Tetragonal CaLa2SnN from first principles

The starting structure is a calculated one from the Alexandria database (agm001619117).

How was it computed?
Our DFT code relaxed the cell in r2SCAN, with our DFT code's soft PAW datasets, plane waves to 500 eV, Gaussian smearing of 0.1 eV. A copy was also relaxed with the hybrid HSE06 (our DFT code), PBEsol (our DFT code) and the machine-learned potential PET-MAD-S 1.6.

Computing times, on virtual CPUs of a shared AMD EPYC server
Method | k-points | One run
r2SCAN (our DFT code) | 7×7×7 | 33 s on 1 CPU
r2SCAN (VASP) | 7×7×7 | not given
PBEsol (our DFT code) | 7×7×7 | 26 s on 1 CPU
revTPSS (VASP) | 7×7×7 | not given
TM (VASP) | 7×7×7 | not given
HISS (our DFT code) | 6×6×6 | 2.2 min on 2 CPUs
HSE06 (our DFT code) | 6×6×6 | 1.7 min on 2 CPUs
PET-MAD-S 1.6 | n/a | under 1 s on 1 CPU
One run is the wall time to compute the 5-atom cell from scratch, at fixed geometry with those k-points, plus any analysis of its bands, orbitals and charges, which differs between methods.

HSE06 tends to make a metal's bands too wide and its moments too large, so a GGA is often nearer to measurement. The density of states is a broadened average over interpolated bands, and can be 20% or more from the value at the Fermi level itself.

Where are the atoms?
The crystal is tetragonal (P4/mmm). Its primitive cell in extended XYZ format, in Å:
5
Lattice="5.093 0 0 0 5.093 0 0 0 4.9485" pbc="T T T"
N 0 0 2.474
Ca 0 0 0
Sn 2.546 2.546 0
La 0 2.546 2.474
La 2.546 0 2.474

What does the calculation predict?
Formation energy (eV/atom): r2SCAN gives −1.146, HSE06 gives −1.060, PBEsol gives −1.055, PET-MAD-S 1.6 gives −1.154
Volume per atom (Å³): r2SCAN gives 25.67, HSE06 gives 25.58, PBEsol gives 24.75, PET-MAD-S 1.6 gives 25.51
Bulk modulus (GPa): HSE06 gives 71, PBEsol gives 72, PET-MAD-S 1.6 gives 73
Density of states at E_F (states/eV per atom): r2SCAN gives 0.43, HSE06 gives 0.34, PBEsol gives 0.47
Shear modulus (GPa): HSE06 gives 49, PBEsol gives 47, PET-MAD-S 1.6 gives 45
Debye temperature from elasticity (K): HSE06 gives 324, PBEsol gives 316, PET-MAD-S 1.6 gives 312

It has no band gap in r2SCAN, and the states at the Fermi level are mainly La d. It has none in HISS or HSE06 either.

What is known of its stability?
At 0 K, r2SCAN finds no imaginary vibration at the zone centre.